Crystal record: Sb4SeTe5 (R-3m)

The starting structure is that of Sb2Te3 (R-3m), with 1/6 of the Te replaced by Se in one ordered arrangement.

The geometry is from rev-vdW-DF2 (VASP, 450 eV cutoff) under symmetry constraints.

Computing times, on virtual CPUs of a shared server
Method | k-points | One run
rev-vdW-DF2 (VASP) | 9×9×9 | 3.5 min on 12 CPUs
r2SCAN+rVV10 (VASP) | 9×9×9 | 12 min on 16 CPUs
One run is the wall time to compute the 10-atom cell from scratch, at fixed geometry with those k-points, plus any analysis of its bands, orbitals and charges, which differs between methods.

Method | Formation energy (eV/atom) | Volume per atom (Å³)
rev-vdW-DF2 | −0.160 | 31.73

It has no band gap in rev-vdW-DF2.

The crystal is trigonal (R-3m). Its primitive cell in extended XYZ format, in Å:
10
Lattice="-4.2737 0 0 2.1369 -3.7012 0 2.1369 1.2337 20.059" pbc="T T T"
Se 0 0 0
Sb 0 0 18.296
Sb 0 0 12.033
Sb 0 -2.467 8.026
Sb 0 -2.467 1.763
Te -2.137 -1.234 3.501
Te 0 0 6.288
Te 0 -2.467 13.771
Te 2.137 -1.234 16.558
Te 2.137 -1.234 10.03